Trigonal Cs4BiVCl12 from first principles

Cs4BiVCl12 was derived from Cs4BiTaF12 (P-3m1; itself made from Cs2ZrF6 by substitution) by replacing F by Cl, then replacing Ta by V.

How was it computed?
We optimised the atoms and lattice with plane-wave PBE in VASP, keeping the symmetry. For comparison we relaxed it with the machine-learned potential MACE-MPA-0.

Computing times, on virtual CPUs of a shared server
Method | k-points | One run
PBE (VASP) | 3×3×2 | 4.9 min on 8 CPUs
r2SCAN (VASP) | 3×3×2 | 22 min on 16 CPUs
MACE-MPA-0 | n/a | under 1 s on 1 CPU
One run is the wall time to compute the 18-atom cell from scratch, at fixed geometry with those k-points, plus any analysis of its bands, orbitals and charges, which differs between methods.

PBE often misses the gap of magnetic compounds like this one. The spins were started parallel, and another order may lie lower.

Where are the atoms?
Trigonal, P-3m1 (No. 164), with a = 7.532 Å, c = 12.666 Å
Cl 6i (0.3401, 0.1701, 0.3791), 6i (0.1445, 0.2891, 0.1038)
Cs 2d (2/3, 1/3, 0.1492), 2d (1/3, 2/3, 0.3931)
V 1a (0, 0, 0)
Bi 1b (0, 0, 1/2)

V has 6 Cl at 2.30 Å; Bi has 6 Cl at 2.70 Å.

What does the calculation predict?
Formation energy (eV/atom): PBE gives −1.505, MACE-MPA-0 gives −1.624
Spin moment per atom (μB): PBE gives 0.02
Volume per atom (Å³): PBE gives 34.57, MACE-MPA-0 gives 38.94

It has no band gap in PBE. Local-orbital PBE in the program CP2K has no result, as it didn't converge within the allowed steps.

What is known of its stability?
At 0 K, MACE-MPA-0 finds a vibration that is very soft or unstable.